BePbSn2As4 (I-4)

This crystal was built from BeZnSn2As4 (I-4) by replacing Zn by Pb.

We optimised the atoms and lattice with plane-wave r2SCAN in VASP, keeping the symmetry. For comparison we relaxed it with PBEsol (ABINIT) and the machine-learned potential PET-MAD-S 1.6.

Computing times, on virtual CPUs of a shared Intel Xeon server
Method | k-points | One run
r2SCAN (VASP) | 10×10×10 | not given
r2SCAN (GPAW) | 10×10×10 | 8.8 min on 8 CPUs
PBEsol (ABINIT) | 10×10×10 | not given
MS-PBEl (VASP) | 10×10×10 | not given
HSE12s (VASP) | 5×5×5 | not given
HSE06 (VASP) | 5×5×5 | not given
PET-MAD-S 1.6 | n/a | under 1 s on 1 CPU
One run is the wall time to compute the 8-atom cell from scratch, at fixed geometry with those k-points, plus any analysis of its bands, orbitals and charges, which differs between methods.

A machine-learned potential finds that this structure, once disturbed, distorts and gains at least 6 meV per atom. The density of states is a broadened average over interpolated bands, and can be 20% or more from the value at the Fermi level itself.

Method | Formation energy (eV/atom) | Volume per atom (Å³) | Bulk modulus (GPa) | Density of states at E_F (states/eV per atom)
r2SCAN | −0.015 | 27.45 | n/a | 0.46
PBEsol | 0.063 | 26.95 | n/a | 0.51
PET-MAD-S 1.6 | −0.017 | 27.48 | 48 | n/a

It has no band gap in r2SCAN.

At 0 K, PET-MAD-S 1.6 finds no imaginary vibration in a supercell of 64 atoms.

The crystal is tetragonal (I-4). Its primitive cell in POSCAR format:
BePbSn2As4
1.0
-3.0225 3.0225 6.0102
3.0225 -3.0225 6.0102
3.0225 3.0225 -6.0102
Be Pb As Sn
1 1 4 2
Direct
0 0 0
0.25 0.75 0.5
0.87 0.3126 0.9669
0.6874 0.6543 0.5574
0.3457 0.9031 0.0331
0.0969 0.13 0.4426
0.5 0.5 0
0.75 0.25 0.5